In4Hf2GeO12 (P1)

In4Hf2GeO12 was built from In4Sn3O12 (P1) by replacing 66.7% of the Sn by Hf in an ordered pattern, then replacing Sn by Ge.

VASP relaxed the cell in r2SCAN, with PBE PAW potentials (O, Ge_d, In_d, Hf_pv), a 520 eV cutoff, Gaussian smearing of 0.1 eV. That geometry also served for the hybrid HSE06 (VASP). A copy was also relaxed with PBEsol (VASP).

Computing times, on virtual CPUs of a shared Intel Xeon server
Method | k-points | One run
r2SCAN (VASP) | 5×5×5 | 4.1 min on 12 CPUs
PBEsol (VASP) | 5×5×5 | 3.7 min on 8 CPUs
SCAN (VASP) | 5×5×5 | 12 min on 4 CPUs
HSE06 (VASP) | 3×3×3 | 35 min on 16 CPUs
One run is the wall time to compute the 19-atom cell from scratch, at fixed geometry with those k-points, plus any analysis of its bands, orbitals and charges, which differs between methods.

The crystal is triclinic (P1). Its primitive cell in extended XYZ format, in Å:
19
Lattice="6.0547 0.0304 0.0545 -1.0057 6.2372 0.0763 -0.9725 -1.1697 5.9753" pbc="T T T"
O -1.085 2.634 5.419
O 0.712 1.246 1.826
O 0.521 3.981 3.358
O 1.089 -1.002 5.496
O 1.947 1.534 4.443
O 2.089 3.589 1.079
O 2.824 -0.102 2.497
O 2.687 4.173 4.985
O 4.617 1.814 0.239
O 3.946 2.491 2.912
O 5.125 0.262 4.138
O 4.814 5.066 1.929
In 6.015 0.112 0.136
In -0.27 3.1 1.595
In 2.765 1.528 1.165
In 2.966 4.455 2.869
Hf 0.993 -0.21 3.387
Hf 0.921 3.256 5.201
Ge 3.87 1.548 4.508

At 0 K, the machine-learned potential PET-MAD-S 1.6 finds no imaginary vibration at the zone centre.

Method | Band gap (eV) | Formation energy (eV/atom) | Volume per atom (Å³) | Harmonic-mean electron mass (m_e)
r2SCAN | 2.94 | −2.447 | 11.94 | 0.303
HSE06 | 3.95 | n/a | n/a | n/a
PBEsol | 2.27 | −2.256 | 11.90 | 0.278

In r2SCAN the gap is nearly direct; the valence edge is mainly O p; the conduction edge is mainly In s and O s.